Crystal record: Ba2Ir2Zn (Immm)

This crystal was built from Ba2Rh2Zn (Immm) by replacing Rh by Ir.

Structure relaxed by r2SCAN in our DFT code. Relaxed separately: PBEsol (our DFT code).

Computing times, on virtual CPUs of a shared AMD EPYC server
Method | k-points | One run
r2SCAN (our DFT code) | 10×10×10 | 2.4 min on 1 CPU
PBEsol (our DFT code) | 10×10×10 | 93 s on 1 CPU
r2SCAN+D3(BJ)-ATM (our DFT code) | 10×10×10 | 89 s on 1 CPU
TM (VASP) | 10×10×10 | not given
HSE06 (our DFT code) | 8×8×8 | 74 s on 8 CPUs
HSE03 (our DFT code) | 8×8×8 | 70 s on 8 CPUs
One run is the wall time to compute the 5-atom cell from scratch, at fixed geometry with those k-points, plus any analysis of its bands, orbitals and charges, which differs between methods.

The cell's proportions changed by 25% as it relaxed. The plasma energy is the unscreened one, from the bands' slopes on the Fermi surface, which was sampled on a fine grid of its own, and not on the k-mesh. It is not the plasmon's energy, which is shifted by transitions between bands. Among metals that have been measured, Drude fits to optical data mostly come within 10% of such values for simple and noble metals. They are up to about 40% lower for transition metals and their compounds, and lower still for strongly correlated ones. The mean over directions is a root mean square. Spin-orbit coupling can matter with Ir: in tests on metals with 5d elements, it lowered the plasma energy by 5% typically and 17% at most. The resistivity is only the part that phonons cause in a perfect, ordered crystal, by the Boltzmann equation with harmonic phonons and no thermal expansion. In tests, half of 74 compounds measured 1.1 to 2 times r2SCAN's value, or 1.2 to 2.1 times PBEsol's, in part from their defects. A quarter measured more, carbides often several times as much, and a few about a third less than was computed. Spin-orbit coupling is left out, and can matter with Ir: in tests with Ta, W, Re, Ir and Pt, leaving it out put the resistivity 4 to 36% low. The mean over directions is the inverse of the mean conductivity, and is near a polycrystal's value.

data_Ba2Ir2Zn
_symmetry_space_group_name_H-M 'Immm'
_symmetry_Int_Tables_number 71
_cell_length_a 4.573
_cell_length_b 5.168
_cell_length_c 10.58
_cell_angle_alpha 90
_cell_angle_beta 90
_cell_angle_gamma 90
loop_
_atom_site_label
_atom_site_fract_x
_atom_site_fract_y
_atom_site_fract_z
Zn1 0.5 0 0
Ir1 0 0.254 0
Ba1 0 0 0.3101

Formation energy (eV/atom): r2SCAN gives −0.256, PBEsol gives −0.169
Volume per atom (Å³): r2SCAN gives 25.01, PBEsol gives 24.03
Resistivity from phonons at 300 K (mean over directions), in μΩ cm: PBEsol gives 66.5
Drude plasma energy (mean over directions), in eV: r2SCAN gives 3.40, PBEsol gives 3.56

It has no band gap in r2SCAN. It has none in HSE06 or HSE03 either.

At 0 K, r2SCAN finds no imaginary vibration in a supercell of 320 atoms.